Crystal record: MgAs4Se8 (C2/m)

MgAs4Se8 was built from MgBi4O8 (P-1) by replacing Bi by As, then replacing O by Se.

Method
The geometry is from r2SCAN+D3(BJ) (VASP, 520 eV cutoff) under symmetry constraints. Single-point runs followed with HLE17 (VASP). Values from rev-vdW-DF2 (VASP) follow a separate relaxation.

Computing times, on virtual CPUs of a shared Intel Xeon server
Method | k-points | One run
r2SCAN+D3(BJ) (VASP) | 5×5×6 | not given
r2SCAN+D3(BJ) (GPAW) | 5×5×6 | 15 min on 8 CPUs
rev-vdW-DF2 (VASP) | 5×5×6 | not given
HLE17 (VASP) | 5×5×6 | not given
HSE06+D3(BJ) (VASP) | 3×3×3 | not given
One run is the wall time to compute the 13-atom cell from scratch, at fixed geometry with those k-points, plus any analysis of its bands, orbitals and charges, which differs between methods.

An atom moved by 1.2 Å as the cell relaxed, so its bonds may not be those that it was built with. The cell's proportions changed by 72% as it relaxed. HLE17 is the meta-GGA TPSS with its exchange raised by a quarter and its correlation halved, for band gaps. The density of states is a broadened average over interpolated bands, and can be 20% or more from the value at the Fermi level itself.

Structure
The crystal is monoclinic (C2/m). Its primitive cell in POSCAR format:
MgAs4Se8
1.0
7.5107 -0.5072 -0.9632
-2.3219 7.1969 0.9335
-3.4926 -2.586 6.2217
Se Mg As
8 1 4
Direct
0.0122 0.7425 0.7545
0.9878 0.2575 0.2455
0.0256 0.7815 0.2558
0.9744 0.2185 0.7442
0.488 0.7425 0.2303
0.512 0.2575 0.7697
0.4726 0.204 0.2314
0.5274 0.796 0.7686
0 0.5 0
0 0 0
0.5 0 0.5
0.2764 0.4149 0.6386
0.7236 0.5851 0.3614

Properties
Formation energy (eV/atom): r2SCAN+D3(BJ) gives −0.169, rev-vdW-DF2 gives −0.140
Volume per atom (Å³): r2SCAN+D3(BJ) gives 24.52, rev-vdW-DF2 gives 25.12
Density of states within 0.4 eV of E_F (states/eV per atom): r2SCAN+D3(BJ) gives 0.28, rev-vdW-DF2 gives 0.37, HLE17 gives 0.35

It has no band gap in r2SCAN+D3(BJ), and the states at the Fermi level are mainly Se p.